Relaxed structures: Mg3La3PdAu2

In Mg3La3PdAu2, one La atom in 9 was replaced by Y or Nd. All runs used one cell of 27 atoms, in which the atoms and the lattice relaxed.

Mg3La3PdAu2 (P31m), relaxed in r2SCAN:
{"group": "P31m", "cell": {"a": 7.899, "c": 4.174}, "sites": [["Au", "2b", "1/3", "2/3", 0.5002], ["La", "3c", 0, 0.5846, 0.9999], ["Mg", "3c", 0, 0.2301, 0.4999], ["Pd", "1a", 0, 0, 0]]}

Mg3La3PdAu2 (P31m), relaxed in PBEsol:
{"group": "P31m", "cell": {"a": 7.762, "c": 4.162}, "sites": [["Au", "2b", "1/3", "2/3", 0.5002], ["La", "3c", 0, 0.5867, 0], ["Mg", "3c", 0, 0.2339, 0.4999], ["Pd", "1a", 0, 0, 0]]}

Mg3La3PdAu2 (started in P31m), relaxed in r2SCAN+SOC:
{"group": "P-62m", "cell": {"a": 7.865, "c": 4.182}, "sites": [["Au", "2c", "1/3", "2/3", 0], ["La", "3g", 0, 0.584, 0.5], ["Mg", "3f", 0, 0.2313, 0], ["Pd", "1b", 0, 0, 0.5]]}

Mg3La3PdAu2 (P31m), relaxed in HSE06:
{"group": "P31m", "cell": {"a": 7.939, "c": 4.153}, "sites": [["Au", "2b", "1/3", "2/3", 0.5002], ["La", "3c", 0, 0.5844, 0.9999], ["Mg", "3c", 0, 0.2313, 0.5], ["Pd", "1a", 0, 0, 0.0001]]}

Mg3La3PdAu2 (P31m), relaxed in HISS:
{"group": "P31m", "cell": {"a": 7.977, "c": 4.145}, "sites": [["Au", "2b", "1/3", "2/3", 0.5002], ["La", "3c", 0, 0.5834, 0.9999], ["Mg", "3c", 0, 0.2309, 0.5], ["Pd", "1a", 0, 0, 0]]}

Y substituting for La in Mg3La3PdAu2 (P31m), 1 in 9, relaxed in r2SCAN:
27
Lattice="-3.9194 6.7885 4.1654 -3.9475 -6.8032 4.1627 7.8655 0.0171 4.1627" pbc="T T T"
Mg -0.92 1.594 2.023
Mg -0.909 -1.576 2.094
Mg 1.819 -0.001 2.094
La -2.291 3.969 4.142
La -2.311 -3.99 4.168
La 1.637 -2.835 4.185
La -3.275 -0.009 4.16
Pd -0.009 0.016 4.154
La 4.611 0.006 4.168
La 1.645 2.832 4.16
Pd -3.889 6.736 4.166
Au -3.99 -2.283 6.188
Mg -0.903 1.565 6.246
Au -3.93 2.263 6.245
Au 3.972 2.314 6.188
Au 0.005 4.535 6.245
Au 0.03 -4.491 6.305
Au 3.874 -2.272 6.305
Mg -0.885 -1.577 6.265
Mg 1.808 -0.022 6.265
Y 1.599 -2.77 8.326
La -3.267 -0.004 8.326
Pd 0 -0.001 8.336
La 1.637 2.828 8.326
Mg -0.891 -1.579 10.377
Mg 1.813 -0.018 10.377
Mg -0.918 1.591 10.47

Y substituting for La in Mg3La3PdAu2 (P31m), 1 in 9, relaxed in PBEsol:
27
Lattice="-3.8623 6.6897 4.1486 -3.8731 -6.6942 4.1456 7.7339 0.0071 4.1456" pbc="T T T"
Mg -0.918 1.591 2.02
Mg -0.907 -1.576 2.086
Mg 1.818 -0.002 2.086
La -3.206 0 4.141
Pd -0.009 0.016 4.137
La 1.603 2.776 4.141
La -2.266 3.925 4.123
La -2.268 -3.942 4.153
La 1.606 -2.782 4.172
La 4.547 -0.007 4.153
Pd -3.835 6.642 4.151
Au -3.91 -2.24 6.161
Mg -0.889 -1.571 6.235
Mg 1.805 -0.016 6.235
Mg -0.906 1.569 6.219
Au -3.867 2.232 6.219
Au 3.895 2.267 6.161
Au 0 4.465 6.219
Au 0.03 -4.432 6.28
Au 3.823 -2.242 6.28
Y 1.571 -2.72 8.29
La -3.199 0 8.292
Pd -0.001 0.002 8.3
La 1.599 2.77 8.292
Mg -0.891 -1.575 10.337
Mg 1.81 -0.016 10.337
Mg -0.916 1.586 10.422

Y substituting for La in Mg3La3PdAu2 (P31m), 1 in 9, relaxed in r2SCAN+SOC:
27
Lattice="-3.9038 6.7616 4.1724 -3.9305 -6.7764 4.1712 7.8338 0.0158 4.1712" pbc="T T T"
Mg -0.92 1.594 2.027
Mg -0.907 -1.577 2.098
Mg 1.819 -0.003 2.098
La -2.28 3.949 4.147
La -2.296 -3.971 4.176
La 1.634 -2.83 4.195
La -3.265 -0.007 4.168
Pd -0.009 0.015 4.163
La 4.587 0.003 4.176
La 1.638 2.824 4.168
Pd -3.874 6.71 4.172
Au -3.971 -2.273 6.197
Au 3.954 2.303 6.197
Au 0.03 -4.475 6.32
Au 3.86 -2.264 6.32
Mg -0.885 -1.578 6.278
Mg 1.809 -0.023 6.278
Mg -0.904 1.566 6.257
Au -3.913 2.254 6.256
Au 0.005 4.515 6.256
Y 1.598 -2.768 8.342
La -3.26 -0.003 8.343
La 1.632 2.822 8.343
Pd -0.001 0.001 8.351
Mg -0.89 -1.581 10.396
Mg 1.814 -0.02 10.396
Mg -0.918 1.591 10.49

Y substituting for La in Mg3La3PdAu2 (P31m), 1 in 9, relaxed in HSE06:
27
Lattice="-3.9406 6.8253 4.1483 -3.962 -6.8364 4.1461 7.9015 0.013 4.1461" pbc="T T T"
Mg -0.929 1.609 2.026
Mg -0.92 -1.59 2.086
Mg 1.837 0.001 2.086
La -2.326 -4.011 4.149
La -3.303 -0.013 4.147
Pd -0.009 0.016 4.137
La 4.637 0.009 4.149
La 1.663 2.854 4.147
La -2.302 3.987 4.13
La 1.646 -2.85 4.164
Pd -3.915 6.781 4.152
Au -4.008 -2.296 6.166
Mg -0.896 -1.591 6.233
Mg 1.826 -0.02 6.233
Mg -0.912 1.579 6.22
Au -3.951 2.276 6.222
Au 3.993 2.322 6.166
Au 0.005 4.56 6.222
Au 0.032 -4.517 6.274
Au 3.895 -2.286 6.274
Y 1.608 -2.785 8.291
La -3.281 -0.004 8.291
Pd 0.009 -0.015 8.3
La 1.644 2.839 8.291
Mg -0.898 -1.592 10.341
Mg 1.828 -0.018 10.341
Mg -0.927 1.606 10.417

Y substituting for La in Mg3La3PdAu2 (P31m), 1 in 9, relaxed in HISS:
27
Lattice="-3.9582 6.8558 4.1412 -3.9809 -6.868 4.1396 7.9383 0.0136 4.1396" pbc="T T T"
Mg -0.932 1.615 2.02
Mg -0.922 -1.595 2.083
Mg 1.842 0.001 2.083
La -2.335 -4.025 4.142
La -3.325 -0.015 4.141
Pd -0.01 0.017 4.129
La 4.653 0.009 4.142
La 1.675 2.873 4.141
La -2.308 3.997 4.124
Pd -3.931 6.809 4.145
La 1.655 -2.867 4.157
Au -4.029 -2.309 6.154
Mg -0.898 -1.596 6.223
Mg 1.831 -0.02 6.223
Mg -0.914 1.582 6.211
Au -3.968 2.286 6.212
Au 4.015 2.335 6.154
Au 0.004 4.579 6.212
Au 0.034 -4.535 6.265
Au 3.91 -2.297 6.265
Y 1.618 -2.803 8.278
La -3.303 -0.004 8.278
Pd 0.011 -0.018 8.287
La 1.655 2.859 8.278
Mg -0.9 -1.598 10.325
Mg 1.833 -0.02 10.325
Mg -0.931 1.612 10.401
